Relaxed structures: NbSiAs

Hydrostatic pressure was applied to NbSiAs. The atoms and the lattice relaxed at each pressure.

NbSiAs (P4/nmm), at 2 GPa, relaxed in PBEsol (our DFT code):
{"group": "P4/nmm", "origin": 2, "cell": {"a": 3.461, "c": 7.847}, "sites": [["As", "2c", 0.25, 0.25, 0.389], ["Nb", "2c", 0.25, 0.25, 0.7454], ["Si", "2a", 0.25, 0.75, 0]]}

NbSiAs (P4/nmm), at 2 GPa, relaxed in PBE (GPAW):
{"group": "P4/nmm", "origin": 2, "cell": {"a": 3.494, "c": 7.923}, "sites": [["As", "2c", 0.25, 0.25, 0.3883], ["Nb", "2c", 0.25, 0.25, 0.746], ["Si", "2a", 0.25, 0.75, 0]]}

NbSiAs (P4/nmm), at 2 GPa, relaxed in r2SCAN (our DFT code):
{"group": "P4/nmm", "origin": 2, "cell": {"a": 3.489, "c": 7.891}, "sites": [["As", "2c", 0.25, 0.25, 0.3872], ["Nb", "2c", 0.25, 0.25, 0.7456], ["Si", "2a", 0.25, 0.75, 0]]}

NbSiAs (P4/nmm), at 4 GPa, relaxed in PBEsol (our DFT code):
{"group": "P4/nmm", "origin": 2, "cell": {"a": 3.448, "c": 7.82}, "sites": [["As", "2c", 0.25, 0.25, 0.3893], ["Nb", "2c", 0.25, 0.25, 0.7452], ["Si", "2a", 0.25, 0.75, 0]]}

NbSiAs (P4/nmm), at 4 GPa, relaxed in PBE (GPAW):
{"group": "P4/nmm", "origin": 2, "cell": {"a": 3.48, "c": 7.893}, "sites": [["As", "2c", 0.25, 0.25, 0.3887], ["Nb", "2c", 0.25, 0.25, 0.7458], ["Si", "2a", 0.25, 0.75, 0]]}

NbSiAs (P4/nmm), at 4 GPa, relaxed in r2SCAN (our DFT code):
{"group": "P4/nmm", "origin": 2, "cell": {"a": 3.475, "c": 7.862}, "sites": [["As", "2c", 0.25, 0.25, 0.3876], ["Nb", "2c", 0.25, 0.25, 0.7454], ["Si", "2a", 0.25, 0.75, 0]]}

NbSiAs (P4/nmm), at 6 GPa, relaxed in PBEsol (our DFT code):
{"group": "P4/nmm", "origin": 2, "cell": {"a": 3.435, "c": 7.794}, "sites": [["As", "2c", 0.25, 0.25, 0.3896], ["Nb", "2c", 0.25, 0.25, 0.7451], ["Si", "2a", 0.25, 0.75, 0]]}

NbSiAs (P4/nmm), at 6 GPa, relaxed in PBE (GPAW):
{"group": "P4/nmm", "origin": 2, "cell": {"a": 3.466, "c": 7.864}, "sites": [["As", "2c", 0.25, 0.25, 0.3891], ["Nb", "2c", 0.25, 0.25, 0.7456], ["Si", "2a", 0.25, 0.75, 0]]}

NbSiAs (P4/nmm), at 6 GPa, relaxed in r2SCAN (our DFT code):
{"group": "P4/nmm", "origin": 2, "cell": {"a": 3.462, "c": 7.835}, "sites": [["As", "2c", 0.25, 0.25, 0.388], ["Nb", "2c", 0.25, 0.25, 0.7452], ["Si", "2a", 0.25, 0.75, 0]]}
